Magnetic moments of Tl4NiF7 (F-43m)

The starting structure is that of Li4VF7 (F-43m), with V replaced by Ni, and Li replaced by Tl.

VASP relaxed the atoms and the lattice in PBE+U, with PBE PAW potentials (F, Ni_pv, Tl_d), a 520 eV cutoff, Gaussian smearing of 0.05 eV, U = 6.2 eV on Ni d and 4×4×4 k-points along the computed cell's own vectors. r2SCAN was run once at that geometry, with no U, from the same starting spins. The spins are collinear and spin–orbit coupling is left out, so no moment has an orbital part. An atom's moment is the part within a sphere round it, so the atoms' moments needn't add up to the cell's. In a test, such moments on V to Ni lay typically 0.2 to 0.4 μB from measured ordered moments. In a test, a search of spin orders like the one below ended with antiparallel spins for three in four known antiferromagnets, and with parallel ones for seven in eight ferromagnets.

Computing times, on virtual CPUs of a shared Intel Xeon server
Method | k-points | Work | Runs | Total CPU time
PBE+U (VASP) | 4×4×4 | 1 cell of 12 atoms, relaxed | 14 | 11 h
r2SCAN (VASP) | 4×4×4 | 1 cell of 12 atoms, fixed geometry | 1 | 31 min
A total includes any relaxation, mostly from another method's geometry, and further runs for band edges, spin states, other properties or references, whose cells and meshes can differ.

A machine-learned potential finds that the relaxed structure, once disturbed, distorts and gains about 129 meV per atom or more. In a metal, r2SCAN tends to overstate moments. The PBE+U formation energy is against the pure elements, each relaxed by the same method but with no U on Ni. It includes the fitted corrections of Wang et al. (2021) that the Materials Project uses: −0.462 eV for each F and −2.541 eV for each Ni. In a test on known compounds, such values lay typically 0.05 eV per atom from measured enthalpies, and over 0.18 in one case of ten. It doesn't show whether the crystal is stable against other compounds.

Property | Method and value
Net spin moment of the 12-atom cell | PBE+U gives 1.00 μB, r2SCAN gives 1.00 μB
Formation energy | PBE+U gives −1.925 eV/atom
Volume | PBE+U gives 23.49 Å³ per atom

In PBE+U the state given has parallel spins, and no gap or one of under 0.1 eV. Its spins started with sizes of 3 μB on Ni. The crystal was first relaxed from a start with parallel spins, and two other patterns of signs were then tried at that geometry. The first state is the one given. The nearest other had antiparallel spins that cancel, and lay 12 meV per atom of Ni above it. An order that wasn't tried may lie lower. The relaxation kept the symmetry of the atoms and their starting spins. Any distortions of under 0.02 Å were then averaged out.

The crystal is cubic (F-43m). Its 12-atom cell in POSCAR format:
Tl4NiF7
1.0
0 5.2044 5.2044
5.2044 0 5.2044
5.2044 5.2044 0
F Ni Tl
7 1 4
Direct
0.6968 0.3032 0.3032
0.3032 0.6968 0.3032
0.3032 0.3032 0.6968
0.3032 0.6968 0.6968
0.25 0.25 0.25
0.6968 0.6968 0.3032
0.6968 0.3032 0.6968
0.5 0.5 0.5
0.1153 0.1153 0.1153
0.654 0.1153 0.1153
0.1153 0.654 0.1153
0.1153 0.1153 0.654

Spin moments in μB, in the same order of atoms:
PBE+U: −0.06 −0.06 −0.06 −0.06 −0.05 −0.06 −0.06 1.77 −0.07 −0.07 −0.07 −0.07
r2SCAN: −0.03 −0.03 −0.03 −0.03 −0.04 −0.03 −0.03 1.46 −0.05 −0.05 −0.05 −0.05